Relaxed structures: TlGaTe2

In TlGaTe2, every Ga atom was replaced by Sc, Cr or Sb. Each began in the structure of TlGaTe2, and the atoms and the lattice relaxed within its symmetry.

TlGaTe2 (P4/mmm), unstable to distortion according to a learned potential, relaxed in PBEsol (VASP):
{"group": "P4/mmm", "cell": {"a": 6.092, "c": 3.098}, "sites": [["Ga", "1b", 0, 0, 0.5], ["Te", "2f", 0, 0.5, 0], ["Tl", "1d", 0.5, 0.5, 0.5]]}

TlCrTe2 (P4/mmm), spin-polarized, unstable to distortion according to a learned potential, relaxed in PBEsol (VASP):
{"group": "P4/mmm", "cell": {"a": 5.52, "c": 3.361}, "sites": [["Cr", "1b", 0, 0, 0.5], ["Te", "2f", 0, 0.5, 0], ["Tl", "1d", 0.5, 0.5, 0.5]]}

TlSbTe2 (P4/mmm), unstable to distortion according to a learned potential, relaxed in PBEsol (VASP):
{"group": "P4/mmm", "cell": {"a": 5.917, "c": 3.277}, "sites": [["Sb", "1b", 0, 0, 0.5], ["Te", "2f", 0, 0.5, 0], ["Tl", "1d", 0.5, 0.5, 0.5]]}

TlScTe2 (P4/mmm), held on the lattice of TlGaTe2, relaxed in PBEsol (VASP):
{"group": "P4/mmm", "cell": {"a": 6.092, "c": 3.098}, "sites": [["Sc", "1b", 0, 0, 0.5], ["Te", "2f", 0, 0.5, 0], ["Tl", "1d", 0.5, 0.5, 0.5]]}
